Relaxed structures from a DFT study of Al on Si's site in Si3N4 (P63/m)

They can include metastable forms, forms that only their symmetry keeps from distorting, and reference structures, such as a clean host or a free molecule. Many lattices were held, and may come from another functional.

A supercell with the defect (1 Al, 48 N and 35 Si atoms, charge -1), relaxed in r2SCAN:
84
Lattice="3.8027 -6.5864 5.8111 -7.6053 0 5.8111 -3.8027 -6.5864 -5.8111" pbc="T T T"
N -2.792 -8.75 -2.179
N -6.231 -6.4 -2.163
N -2.418 -4.603 -2.182
N -1.074 -11.014 -0.816
Si -3.587 -9.269 -0.723
N -5.177 -8.559 -0.723
N -9.001 -6.801 -0.734
N -1.431 -6.777 -0.731
Si -6.22 -5.434 -0.723
Si -1.592 -5.057 -0.733
N -4.808 -4.43 -0.7
N -1.378 -1.959 -0.73
Al -0.237 -10.497 0.728
N -7.604 -8.781 0.72
N -2.784 -8.758 0.727
N 0.007 -8.688 0.732
Si -6.012 -8.107 0.73
Si -8.983 -7.734 0.728
Si -1.374 -7.726 0.728
N -6.197 -6.383 0.734
N -2.416 -4.601 0.73
Si -4.006 -3.914 0.733
N -3.804 -2.196 0.731
Si -2.215 -1.506 0.725
Si -2.43 -12.018 2.197
Si -5.406 -11.656 2.182
N -3.822 -10.982 2.172
Si -3.589 -9.27 2.178
N -5.176 -8.556 2.181
N -8.998 -6.799 2.188
N -1.438 -6.778 2.188
Si -6.22 -5.432 2.184
Si 1.387 -5.424 2.175
Si -9.19 -5.069 2.167
Si -1.588 -5.06 2.183
N -7.59 -4.39 2.198
N -4.812 -4.42 2.182
N 0.003 -4.382 2.181
Si -7.4 -2.674 2.18
Si 0.209 -2.665 2.18
N -1.378 -1.963 2.179
N -1.072 -11.019 2.27
N -6.231 -11.207 3.632
Si -7.828 -10.51 3.629
Si -0.224 -10.518 3.639
N -7.604 -8.786 3.627
N -2.793 -8.755 3.632
N -0.011 -8.793 3.648
Si -6.016 -8.111 3.638
Si 1.576 -8.113 3.622
Si -8.983 -7.743 3.639
Si -1.385 -7.745 3.628
N -6.192 -6.381 3.636
N 1.366 -6.396 3.611
N -2.427 -4.609 3.635
Si -4.01 -3.912 3.628
N -6.587 -2.172 3.632
N -3.804 -2.202 3.622
Si -2.215 -1.523 3.637
Si -5.181 -1.157 3.63
Si -5.388 -11.656 5.095
N -3.788 -10.977 5.068
Si -3.596 -9.262 5.083
N -5.172 -8.546 5.087
N -1.421 -6.796 5.085
Si -6.22 -5.421 5.083
Si 1.374 -5.432 5.064
Si -1.599 -5.071 5.087
N -7.603 -4.382 5.088
N -4.821 -4.399 5.074
N -0.018 -4.395 5.084
Si -7.399 -2.664 5.084
N -6.167 -11.233 6.536
N -2.784 -8.767 6.538
Si -6.026 -8.086 6.537
Si -1.385 -7.745 6.536
N -6.161 -6.352 6.532
N 1.394 -6.375 6.536
N -2.439 -4.624 6.535
Si -4.015 -3.91 6.529
N -6.59 -2.164 6.537
N -5.172 -8.545 7.988
N -1.417 -6.796 7.987
N -4.82 -4.403 7.971

A supercell with the defect (1 Al, 120 N and 89 Si atoms, charge -1), relaxed in r2SCAN:
210
Lattice="0 -13.1728 0 -11.408 -6.5864 0 0 0 -14.5277" pbc="T T T"
N -9.969 -17.82 -13.801
N -6.585 -15.357 -13.801
N -3.804 -15.366 -13.801
N -11.398 -15.272 -13.801
Si -9.825 -14.67 -13.801
Si -5.189 -14.331 -13.801
N -2.41 -12.959 -13.801
N -9.959 -12.932 -13.801
N -6.247 -11.214 -13.801
Si -7.821 -10.492 -13.801
Al -0.236 -10.495 -13.801
N -10.392 -8.751 -13.801
N -7.603 -8.779 -13.801
N -2.782 -8.758 -13.801
Si -6.01 -8.105 -13.801
Si -8.983 -7.733 -13.801
Si -1.372 -7.726 -13.801
N -6.19 -6.38 -13.801
N -2.42 -4.603 -13.801
Si -4.008 -3.91 -13.801
Si -2.215 -1.502 -13.801
Si -9.191 -18.242 -12.36
Si -5.405 -11.658 -12.35
Si -3.586 -9.27 -12.351
Si -7.399 -15.849 -12.348
N -8.972 -15.127 -12.349
N -5.225 -13.383 -12.348
Si -10.022 -12.006 -12.348
Si -2.429 -12.015 -12.33
N -8.626 -10.978 -12.342
N -3.824 -10.981 -12.347
N -1.073 -11.013 -12.257
Si -11.201 -9.251 -12.349
N -5.176 -8.559 -12.349
N -8.995 -6.8 -12.338
N -1.433 -6.777 -12.34
Si -6.219 -5.43 -12.347
Si -1.592 -5.06 -12.345
N -7.59 -4.391 -12.328
N -4.81 -4.418 -12.349
N 0 -4.381 -12.345
N -1.379 -1.961 -12.346
N -10.026 -17.788 -10.893
N -6.586 -15.351 -10.893
Si -9.822 -14.696 -10.902
Si -5.187 -14.33 -10.896
N -10 -12.964 -10.898
N -2.436 -12.984 -10.878
N -6.237 -11.21 -10.892
Si -7.815 -10.495 -10.891
Si -0.222 -10.514 -10.889
N -10.39 -8.758 -10.892
N -7.6 -8.783 -10.883
N -2.793 -8.754 -10.893
N -0.003 -8.786 -10.879
Si -6.009 -8.107 -10.897
Si -8.982 -7.743 -10.893
Si -1.382 -7.744 -10.9
N -6.187 -6.383 -10.894
N -2.424 -4.606 -10.889
Si -4.013 -3.916 -10.895
N -3.81 -2.203 -10.894
Si -2.221 -1.522 -10.892
Si -9.197 -18.239 -9.448
Si -7.397 -15.849 -9.444
N -8.979 -15.139 -9.444
N -5.218 -13.381 -9.441
Si -10.027 -12.02 -9.445
Si -2.42 -12.021 -9.44
Si -5.393 -11.656 -9.444
N -8.626 -10.998 -9.44
N -3.803 -10.978 -9.438
N -1.015 -11.009 -9.418
Si -11.2 -9.261 -9.443
Si -3.591 -9.262 -9.444
N -5.178 -8.561 -9.44
N -9.011 -6.794 -9.439
N -1.411 -6.793 -9.441
Si -6.224 -5.434 -9.443
Si -1.591 -5.07 -9.442
N -7.602 -4.393 -9.435
N -4.819 -4.417 -9.441
N 0 -4.391 -9.439
N -1.377 -1.973 -9.441
N -10.026 -17.789 -7.987
N -11.407 -15.371 -7.984
N -6.587 -15.351 -7.989
Si -9.816 -14.695 -7.992
Si -5.187 -14.33 -7.991
N -9.999 -12.969 -7.99
N -2.4 -12.972 -7.985
N -6.231 -11.206 -7.989
Si -7.815 -10.501 -7.989
Si -0.206 -10.504 -7.985
N -10.391 -8.762 -7.989
N -7.606 -8.785 -7.986
N -2.785 -8.761 -7.989
Si -6.014 -8.109 -7.99
Si -8.987 -7.743 -7.99
Si -1.38 -7.745 -7.991
N -6.193 -6.385 -7.989
N -2.427 -4.619 -7.988
Si -4.012 -3.915 -7.99
N -3.804 -2.199 -7.989
Si -2.213 -1.52 -7.99
Si -9.192 -18.242 -6.537
Si -7.395 -15.85 -6.537
N -8.978 -15.142 -6.537
N -5.215 -13.381 -6.537
Si -10.027 -12.021 -6.537
Si -2.419 -12.02 -6.537
Si -5.393 -11.656 -6.537
N -8.624 -11.001 -6.537
N -3.802 -10.979 -6.538
N -1.015 -11.003 -6.537
Si -11.199 -9.262 -6.537
Si -3.592 -9.262 -6.537
N -5.178 -8.56 -6.537
N -9.013 -6.795 -6.537
N -1.409 -6.795 -6.537
Si -6.222 -5.435 -6.537
Si -1.591 -5.071 -6.537
N -7.601 -4.394 -6.538
N -4.818 -4.416 -6.537
N 0 -4.393 -6.538
N -1.376 -1.973 -6.537
N -10.026 -17.789 -5.088
N -11.407 -15.371 -5.091
N -6.587 -15.351 -5.086
Si -9.816 -14.695 -5.083
Si -5.187 -14.33 -5.084
N -9.999 -12.969 -5.085
N -2.4 -12.972 -5.09
N -6.231 -11.206 -5.086
Si -7.815 -10.501 -5.085
Si -0.206 -10.504 -5.09
N -10.391 -8.762 -5.086
N -7.606 -8.785 -5.088
N -2.785 -8.761 -5.086
Si -6.014 -8.109 -5.084
Si -8.987 -7.743 -5.085
Si -1.38 -7.745 -5.083
N -6.193 -6.385 -5.086
N -2.427 -4.618 -5.086
Si -4.012 -3.915 -5.084
N -3.804 -2.199 -5.086
Si -2.213 -1.52 -5.085
N -1.015 -11.009 -3.657
Si -9.197 -18.239 -3.627
Si -7.397 -15.849 -3.631
N -8.979 -15.139 -3.631
N -5.219 -13.381 -3.634
Si -10.027 -12.02 -3.63
Si -2.42 -12.021 -3.635
Si -5.393 -11.656 -3.631
N -8.626 -10.998 -3.635
N -3.803 -10.978 -3.637
Si -11.2 -9.261 -3.632
Si -3.591 -9.262 -3.631
N -5.178 -8.561 -3.635
N -9.011 -6.794 -3.636
N -1.411 -6.793 -3.634
Si -6.224 -5.434 -3.632
Si -1.591 -5.07 -3.632
N -7.602 -4.393 -3.64
N -4.819 -4.417 -3.634
N 0 -4.391 -3.636
N -1.377 -1.973 -3.634
N -10.026 -17.788 -2.182
N -6.586 -15.351 -2.182
Si -9.822 -14.696 -2.173
Si -5.187 -14.33 -2.179
N -10 -12.964 -2.177
N -2.436 -12.984 -2.197
N -6.237 -11.21 -2.183
Si -7.815 -10.495 -2.183
Si -0.223 -10.514 -2.186
N -10.39 -8.758 -2.182
N -7.6 -8.783 -2.191
N -2.793 -8.754 -2.182
N -0.003 -8.786 -2.196
Si -6.009 -8.107 -2.178
Si -8.982 -7.743 -2.182
Si -1.382 -7.744 -2.175
N -6.187 -6.383 -2.181
N -2.424 -4.606 -2.185
Si -4.013 -3.916 -2.18
N -3.81 -2.203 -2.181
Si -2.221 -1.522 -2.183
N -1.073 -11.013 -0.818
Si -9.191 -18.242 -0.715
Si -7.399 -15.849 -0.727
N -8.972 -15.127 -0.726
N -5.225 -13.383 -0.727
Si -10.022 -12.006 -0.726
Si -2.429 -12.015 -0.745
Si -5.405 -11.658 -0.725
N -8.626 -10.978 -0.733
N -3.824 -10.981 -0.727
Si -11.201 -9.251 -0.726
Si -3.586 -9.27 -0.724
N -5.176 -8.558 -0.726
N -8.995 -6.8 -0.736
N -1.433 -6.777 -0.735
Si -6.219 -5.43 -0.728
Si -1.592 -5.06 -0.729
N -7.59 -4.391 -0.747
N -4.81 -4.419 -0.726
N 0 -4.381 -0.73
N -1.379 -1.961 -0.728

A supercell with the defect (1 Al, 48 N and 35 Si atoms, charge -1), relaxed in HSE06:
84
Lattice="3.7991 -6.5802 5.8041 -7.5982 0 5.8041 -3.7991 -6.5802 -5.8041" pbc="T T T"
N -2.788 -8.744 -2.176
N -6.225 -6.398 -2.16
N -2.417 -4.6 -2.179
N -1.076 -11.006 -0.816
Si -3.581 -9.263 -0.723
N -5.17 -8.555 -0.722
N -8.992 -6.795 -0.734
N -1.429 -6.771 -0.73
Si -6.215 -5.433 -0.723
Si -1.591 -5.052 -0.732
N -4.805 -4.429 -0.699
N -1.375 -1.961 -0.729
Al -0.239 -10.488 0.727
N -7.596 -8.775 0.718
N -2.779 -8.752 0.726
N 0.008 -8.681 0.73
Si -6.005 -8.104 0.729
Si -8.973 -7.727 0.727
Si -1.371 -7.718 0.727
N -6.191 -6.381 0.733
N -2.414 -4.598 0.729
Si -4.004 -3.912 0.733
N -3.8 -2.196 0.73
Si -2.212 -1.509 0.724
Si -2.43 -12.011 2.195
Si -5.402 -11.645 2.179
N -3.818 -10.974 2.169
Si -3.583 -9.264 2.175
N -5.17 -8.552 2.178
N -8.989 -6.794 2.186
N -1.436 -6.772 2.185
Si -6.216 -5.431 2.182
Si 1.385 -5.422 2.173
Si -9.181 -5.064 2.165
Si -1.587 -5.055 2.181
N -7.582 -4.388 2.195
N -4.808 -4.419 2.179
N 0.003 -4.38 2.178
Si -7.39 -2.675 2.177
Si 0.211 -2.665 2.178
N -1.375 -1.965 2.176
N -1.074 -11.012 2.269
N -6.226 -11.198 3.628
Si -7.822 -10.502 3.624
Si -0.226 -10.51 3.635
N -7.597 -8.78 3.623
N -0.01 -8.787 3.644
N -2.788 -8.749 3.628
Si -6.009 -8.108 3.633
Si 1.575 -8.11 3.617
Si -8.972 -7.737 3.635
Si -1.381 -7.739 3.623
N -6.186 -6.379 3.632
N 1.364 -6.394 3.607
N -2.426 -4.606 3.63
Si -4.008 -3.91 3.624
N -6.579 -2.171 3.628
N -3.8 -2.203 3.618
Si -2.212 -1.527 3.632
Si -5.174 -1.157 3.625
Si -5.383 -11.646 5.088
N -3.784 -10.969 5.062
Si -3.59 -9.256 5.077
N -5.165 -8.541 5.081
N -1.419 -6.79 5.078
Si -6.215 -5.42 5.077
Si 1.37 -5.431 5.057
Si -1.598 -5.066 5.081
N -7.595 -4.38 5.082
N -4.818 -4.397 5.067
N -0.018 -4.393 5.078
Si -7.389 -2.665 5.078
N -6.161 -11.224 6.529
N -2.779 -8.761 6.53
Si -6.018 -8.082 6.529
Si -1.381 -7.739 6.528
N 1.392 -6.373 6.528
N -6.155 -6.349 6.524
N -2.438 -4.622 6.527
Si -4.013 -3.908 6.521
N -6.582 -2.163 6.529
N -5.165 -8.54 7.979
N -1.416 -6.791 7.977
N -4.816 -4.402 7.961

A supercell with the defect (1 Al, 48 N and 35 Si atoms, charge -1), relaxed in PBEsol:
84
Lattice="3.8129 -6.6042 5.8211 -7.6259 0 5.8211 -3.8129 -6.6042 -5.8211" pbc="T T T"
N -2.788 -8.773 -2.182
N -6.253 -6.431 -2.167
N -2.431 -4.607 -2.186
N -1.09 -11.047 -0.817
Si -3.583 -9.3 -0.725
N -5.182 -8.594 -0.725
N -9.021 -6.81 -0.736
N -1.43 -6.786 -0.731
Si -6.245 -5.462 -0.725
Si -1.6 -5.06 -0.734
N -4.831 -4.448 -0.7
N -1.374 -1.975 -0.731
Al -0.253 -10.525 0.729
N -7.624 -8.807 0.72
N -2.779 -8.782 0.728
N 0.008 -8.715 0.733
Si -6.023 -8.143 0.731
Si -8.999 -7.746 0.729
Si -1.37 -7.739 0.729
N -6.218 -6.414 0.735
N -2.428 -4.606 0.731
Si -4.028 -3.925 0.735
N -3.813 -2.204 0.732
Si -2.216 -1.525 0.726
Si -2.447 -12.064 2.201
Si -5.426 -11.678 2.185
N -3.833 -11.015 2.174
Si -3.585 -9.301 2.182
N -5.182 -8.591 2.185
N -9.018 -6.808 2.193
N -1.439 -6.788 2.191
Si -6.245 -5.46 2.188
Si 1.383 -5.45 2.179
Si -9.219 -5.072 2.171
Si -1.596 -5.063 2.187
N -7.61 -4.404 2.202
N -4.836 -4.437 2.186
N 0.004 -4.395 2.185
Si -7.406 -2.686 2.184
Si 0.223 -2.676 2.184
N -1.373 -1.98 2.182
N -1.087 -11.054 2.274
N -6.255 -11.23 3.639
Si -7.861 -10.538 3.634
Si -0.236 -10.547 3.647
N -7.624 -8.812 3.633
N -2.788 -8.779 3.638
Si 1.585 -8.15 3.628
Si -6.026 -8.147 3.644
Si -8.998 -7.756 3.646
Si -1.379 -7.759 3.634
N -6.212 -6.412 3.643
N 1.364 -6.428 3.617
N -2.441 -4.615 3.641
Si -4.034 -3.923 3.634
N -6.592 -2.178 3.638
N -3.813 -2.211 3.628
Si -2.216 -1.543 3.643
Si -5.185 -1.152 3.636
N -0.01 -8.82 3.656
Si -5.407 -11.678 5.103
N -3.798 -11.009 5.075
Si -3.592 -9.292 5.092
N -5.177 -8.58 5.096
N -1.422 -6.806 5.093
Si 1.368 -5.46 5.072
Si -6.245 -5.448 5.092
Si -1.608 -5.075 5.096
N -7.623 -4.395 5.097
N -4.846 -4.415 5.082
N -0.018 -4.41 5.093
Si -7.405 -2.676 5.093
N -6.192 -11.254 6.548
N -2.779 -8.792 6.549
Si -6.036 -8.122 6.548
Si -1.379 -7.759 6.547
N -6.18 -6.381 6.543
N 1.392 -6.406 6.547
N -2.454 -4.631 6.546
Si -4.039 -3.92 6.54
N -6.596 -2.169 6.549
N -5.177 -8.578 8.002
N -1.418 -6.806 8
N -4.844 -4.419 7.984
